Relaxed structures from a DFT study of In on Al's site in AlAs (F-43m); neutral

They can include metastable forms, forms that only their symmetry keeps from distorting, and reference structures, such as a clean host or a free molecule. Many lattices were held, and may come from another functional.

A supercell with the defect (31 Al, 32 As and 1 In atoms), relaxed in r2SCAN:
64
Lattice="0 11.3537 0 -11.3537 0 0 0 0 11.3537" pbc="T T T"
Al -5.676 0.001 0
In 0 0 -0.001
Al -8.492 2.862 0
Al -2.861 2.862 -0.001
Al -5.677 5.677 0
Al 0 5.678 0
Al -8.492 8.493 -0.001
Al -2.861 8.493 0
As -4.258 1.419 1.42
As -7.085 4.269 1.424
As -1.42 4.257 1.42
As -9.935 7.096 1.42
As -4.27 7.084 1.424
As -7.097 9.934 1.42
As -9.854 1.5 1.501
As -1.501 9.853 1.501
Al -5.674 2.84 2.839
Al -8.514 5.68 2.839
Al -2.839 5.675 2.839
Al -5.679 8.515 2.839
Al -8.492 0.001 2.861
Al -2.861 0 2.861
Al 0.001 2.862 2.861
Al 0 8.493 2.861
As -7.084 1.423 4.27
As -1.42 1.419 4.258
As -9.93 4.269 4.27
As -4.258 4.258 4.258
As -7.096 7.096 4.258
As -1.424 7.084 4.27
As -9.935 9.934 4.258
As -4.27 9.93 4.27
Al -5.677 0 5.676
Al 0 0.001 5.676
Al -8.514 2.84 5.679
Al -2.839 2.84 5.674
Al -5.676 5.677 5.676
Al 0 5.677 5.676
Al -8.514 8.515 5.674
Al -2.839 8.515 5.678
As -9.935 1.419 7.097
As -4.27 1.423 7.084
As -7.096 4.258 7.096
As -1.424 4.269 7.085
As -9.93 7.083 7.084
As -4.258 7.096 7.096
As -7.084 9.929 7.084
As -1.42 9.934 7.097
Al -8.492 0 8.492
Al -2.861 0.001 8.492
Al -5.678 2.84 8.514
Al 0 2.862 8.492
Al -8.514 5.675 8.514
Al -2.839 5.68 8.514
Al -5.674 8.515 8.514
Al 0.001 8.493 8.492
As -7.097 1.419 9.935
As -1.501 1.5 9.853
As -9.935 4.257 9.935
As -4.27 4.269 9.93
As -7.084 7.083 9.93
As -1.42 7.096 9.935
As -9.853 9.853 9.853
As -4.258 9.934 9.935

A supercell with the defect (107 Al, 108 As and 1 In atoms), relaxed in r2SCAN:
216
Lattice="0 17.0306 0 -17.0306 0 0 0 0 17.0306" pbc="T T T"
Al -11.353 0 0
Al -5.678 0 0
In -0.001 -0.002 0.001
Al -8.515 2.84 0
Al -14.166 2.865 0
Al -2.865 2.865 -0.002
Al -11.343 5.688 -0.001
Al -5.688 5.688 0.001
Al 0 5.678 0
Al -14.191 8.515 0
Al -8.515 8.515 0
Al -2.839 8.516 0
Al -11.343 11.343 0.001
Al -5.688 11.343 -0.001
Al 0 11.353 0
Al -14.166 14.166 -0.002
Al -8.515 14.191 0
Al -2.865 14.165 0.001
As -9.934 1.419 1.42
As -4.258 1.42 1.419
As -12.754 4.277 1.424
As -7.097 4.259 1.42
As -1.42 4.258 1.42
As -15.611 7.096 1.42
As -9.93 7.101 1.422
As -4.259 7.097 1.42
As -12.772 9.933 1.42
As -7.102 9.929 1.422
As -1.42 9.934 1.42
As -15.611 12.772 1.42
As -9.933 12.772 1.42
As -4.278 12.753 1.424
As -12.773 15.611 1.42
As -7.097 15.611 1.42
As -15.527 1.503 1.502
As -1.505 15.526 1.505
Al -8.515 0 2.839
Al -11.348 2.841 2.841
Al -5.678 2.839 2.839
Al -14.189 5.682 2.841
Al -8.514 5.678 2.84
Al -2.839 5.678 2.839
Al -11.353 8.516 2.84
Al -5.678 8.514 2.84
Al 0 8.515 2.839
Al -2.841 11.348 2.841
Al -14.191 11.353 2.839
Al -8.516 11.353 2.84
Al -11.352 14.192 2.839
Al -5.682 14.19 2.841
Al -14.166 0.002 2.865
Al -2.865 -0.001 2.865
Al 0.002 2.865 2.865
Al -0.001 14.165 2.865
As -12.754 1.424 4.277
As -7.097 1.42 4.259
As -1.42 1.42 4.258
As -15.607 4.277 4.277
As -9.932 4.26 4.26
As -4.258 4.258 4.258
As -12.77 7.099 4.26
As -7.096 7.096 4.259
As -1.42 7.097 4.259
As -15.611 9.933 4.259
As -9.935 9.934 4.259
As -4.26 9.932 4.26
As -12.773 12.773 4.258
As -7.099 12.77 4.26
As -1.424 12.753 4.278
As -15.611 15.611 4.258
As -9.933 15.61 4.259
As -4.278 15.607 4.278
Al -11.343 -0.001 5.688
Al -5.688 0.001 5.688
Al 0 0 5.678
Al -14.189 2.841 5.682
Al -8.514 2.84 5.678
Al -2.839 2.839 5.678
Al -11.352 5.678 5.678
Al -5.677 5.677 5.677
Al -0.001 5.688 5.688
Al -14.19 8.516 5.678
Al -8.515 8.515 5.677
Al -2.84 8.514 5.678
Al 0.001 11.343 5.688
Al -11.353 11.354 5.677
Al -5.678 11.353 5.678
Al -14.191 14.192 5.678
Al -8.516 14.191 5.678
Al -2.841 14.19 5.682
As -15.611 1.419 7.097
As -9.929 1.422 7.101
As -4.259 1.42 7.097
As -12.77 4.26 7.099
As -7.096 4.259 7.096
As -1.42 4.259 7.097
As -15.609 7.101 7.101
As -9.934 7.097 7.097
As -4.259 7.096 7.096
As -12.772 9.934 7.096
As -7.097 9.934 7.097
As -1.422 9.929 7.102
As -15.611 12.772 7.097
As -9.935 12.771 7.096
As -4.26 12.77 7.099
As -12.772 15.61 7.097
As -7.101 15.608 7.101
As -1.42 15.611 7.097
Al -14.191 0 8.515
Al -8.515 0 8.515
Al -2.839 0 8.515
Al -11.352 2.84 8.516
Al -5.678 2.84 8.514
Al 0 2.84 8.515
Al -14.19 5.678 8.516
Al -8.515 5.678 8.515
Al -2.84 5.678 8.514
Al -11.353 8.515 8.515
Al -5.677 8.515 8.515
Al 0 8.515 8.515
Al -14.19 11.353 8.514
Al -8.515 11.353 8.515
Al -2.84 11.353 8.516
Al -11.353 14.191 8.514
Al -5.678 14.191 8.516
Al 0 14.191 8.515
As -12.772 1.42 9.933
As -7.101 1.422 9.929
As -1.42 1.419 9.934
As -15.611 4.259 9.933
As -9.935 4.259 9.935
As -4.26 4.26 9.932
As -12.772 7.096 9.935
As -7.097 7.097 9.934
As -1.422 7.101 9.93
As -15.609 9.929 9.929
As -9.934 9.934 9.934
As -4.259 9.934 9.935
As -12.77 12.77 9.932
As -7.096 12.771 9.935
As -1.42 12.772 9.933
As -15.611 15.611 9.934
As -9.929 15.608 9.929
As -4.259 15.611 9.933
Al -11.343 0.001 11.343
Al -5.688 -0.001 11.343
Al -2.841 2.841 11.348
Al 0.001 5.688 11.343
Al -0.001 11.343 11.343
Al -14.189 14.19 11.348
Al 0 0 11.353
Al -14.191 2.839 11.352
Al -8.516 2.84 11.352
Al -11.353 5.677 11.353
Al -5.678 5.678 11.352
Al -14.19 8.515 11.352
Al -8.515 8.515 11.353
Al -2.84 8.516 11.353
Al -11.352 11.353 11.352
Al -5.677 11.354 11.354
Al -8.514 14.191 11.353
Al -2.839 14.192 11.352
As -15.611 1.42 12.772
As -9.933 1.42 12.772
As -4.277 1.424 12.754
As -12.773 4.258 12.773
As -7.099 4.26 12.77
As -1.424 4.277 12.754
As -15.611 7.097 12.772
As -9.935 7.096 12.772
As -4.26 7.099 12.77
As -12.77 9.932 12.77
As -7.096 9.934 12.772
As -1.42 9.933 12.772
As -15.607 12.753 12.754
As -9.932 12.77 12.77
As -4.258 12.773 12.773
As -12.754 15.607 12.754
As -7.097 15.61 12.772
As -1.42 15.611 12.773
Al -14.165 0 14.165
Al -8.515 0 14.191
Al -2.865 0.002 14.166
Al -11.352 2.839 14.191
Al -5.682 2.841 14.189
Al 0 2.865 14.166
Al -14.191 5.679 14.191
Al -8.516 5.678 14.19
Al -2.841 5.682 14.189
Al -11.352 8.515 14.19
Al -5.678 8.516 14.19
Al 0 8.515 14.191
Al -14.189 11.348 14.189
Al -8.514 11.353 14.19
Al -2.839 11.353 14.191
Al -11.348 14.19 14.189
Al -5.678 14.192 14.191
Al 0.002 14.166 14.166
As -1.502 1.503 15.527
As -15.527 15.528 15.527
As -12.772 1.42 15.611
As -7.097 1.419 15.611
As -15.611 4.259 15.611
As -9.933 4.259 15.611
As -4.277 4.277 15.607
As -12.772 7.097 15.611
As -7.101 7.101 15.609
As -1.42 7.096 15.611
As -15.611 9.934 15.611
As -9.929 9.929 15.609
As -4.259 9.933 15.611
As -12.754 12.753 15.607
As -7.097 12.772 15.611
As -1.42 12.772 15.611
As -9.934 15.611 15.611
As -4.258 15.611 15.611

A supercell with the defect (31 Al, 32 As and 1 In atoms), relaxed in HSE06 with r2SCAN's correction to the forces for the k-mesh:
64
Lattice="0 11.3524 0 -11.3524 0 0 0 0 11.3524" pbc="T T T"
Al -5.676 0.001 0
Al -8.491 2.861 0
Al -2.86 2.862 -0.001
Al -5.676 5.676 0
Al 0 5.677 0
Al -8.491 8.492 -0.001
Al -2.86 8.492 0
As -4.258 1.419 1.42
As -7.084 4.269 1.424
As -1.42 4.257 1.42
As -9.934 7.095 1.42
As -4.27 7.083 1.424
As -7.096 9.933 1.42
As -9.854 1.498 1.5
As -1.498 9.854 1.498
Al -5.674 2.84 2.839
Al -8.513 5.679 2.839
Al -2.839 5.675 2.838
Al -5.678 8.514 2.838
Al -8.491 0.001 2.861
Al -2.86 0 2.86
Al 0.001 2.861 2.86
Al 0 8.493 2.86
As -7.084 1.423 4.27
As -1.42 1.419 4.258
As -9.929 4.269 4.27
As -4.258 4.257 4.258
As -7.096 7.095 4.258
As -1.424 7.083 4.27
As -9.934 9.933 4.258
As -4.269 9.928 4.269
Al -5.676 0 5.676
Al 0 0.001 5.676
Al -8.513 2.839 5.678
Al -2.839 2.839 5.674
Al -5.676 5.677 5.676
Al 0 5.676 5.676
Al -8.513 8.514 5.673
Al -2.838 8.514 5.678
As -9.934 1.419 7.096
As -4.27 1.423 7.084
As -7.096 4.257 7.096
As -1.424 4.269 7.084
As -9.929 7.083 7.084
As -4.258 7.095 7.096
As -7.084 9.928 7.084
As -1.419 9.933 7.096
Al -8.491 0 8.491
Al -2.861 0.001 8.491
Al -5.678 2.839 8.513
Al 0 2.862 8.491
Al -8.513 5.674 8.513
Al -2.839 5.679 8.513
Al -5.674 8.514 8.513
Al 0.001 8.492 8.491
As -7.096 1.419 9.934
As -1.5 1.498 9.854
As -9.934 4.257 9.934
As -4.27 4.269 9.929
As -7.084 7.083 9.929
As -1.42 7.095 9.934
As -9.854 9.853 9.854
As -4.258 9.933 9.934
In -11.351 0.001 11.351

A supercell with the defect (31 Al, 32 As and 1 In atoms), relaxed in PBEsol with r2SCAN's correction to the forces for the k-mesh:
64
Lattice="0 11.3638 0 -11.3638 0 0 0 0 11.3638" pbc="T T T"
Al -5.681 0.001 0
In 0 -0.001 0
Al -2.863 2.864 0
Al -5.682 5.682 0
Al 0 5.683 0
Al -8.5 8.501 0
Al -2.863 8.501 -0.001
As -4.262 1.42 1.421
As -7.092 4.272 1.426
As -1.421 4.261 1.421
As -9.944 7.103 1.421
As -4.274 7.09 1.426
As -7.103 9.943 1.421
As -9.866 1.498 1.498
As -1.5 9.864 1.5
Al -5.679 2.842 2.841
Al -8.522 5.685 2.841
Al -2.841 5.68 2.841
Al -5.684 8.523 2.841
Al -8.5 0 2.863
Al -2.863 0.001 2.863
Al 0 2.864 2.863
Al 0.001 8.501 2.863
As -7.091 1.425 4.274
As -1.421 1.42 4.262
As -9.939 4.273 4.273
As -4.262 4.261 4.262
As -7.103 7.102 4.262
As -1.426 7.09 4.274
As -9.944 9.943 4.262
As -4.274 9.938 4.274
Al -5.682 0 5.681
Al 0 0.001 5.682
Al -8.521 2.842 5.683
Al -2.841 2.842 5.679
Al -5.681 5.683 5.681
Al 0 5.682 5.682
Al -8.522 8.523 5.679
Al -2.841 8.523 5.684
As -9.944 1.42 7.103
As -4.274 1.425 7.091
As -7.103 4.261 7.103
As -1.426 4.272 7.092
As -9.939 7.09 7.091
As -4.262 7.102 7.103
As -7.091 9.938 7.091
As -1.421 9.943 7.103
Al -8.5 0.002 8.5
Al -2.863 0 8.5
Al -5.683 2.842 8.521
Al -11.362 2.864 8.5
Al -8.522 5.68 8.521
Al -2.841 5.685 8.522
Al -5.679 8.523 8.522
Al 0 8.501 8.5
As -7.103 1.42 9.944
As -1.499 1.498 9.865
As -9.944 4.262 9.944
As -4.273 4.273 9.939
As -7.091 7.09 9.939
As -1.421 7.102 9.944
As -9.865 9.865 9.865
As -4.262 9.943 9.944
Al -8.5 2.864 11.362
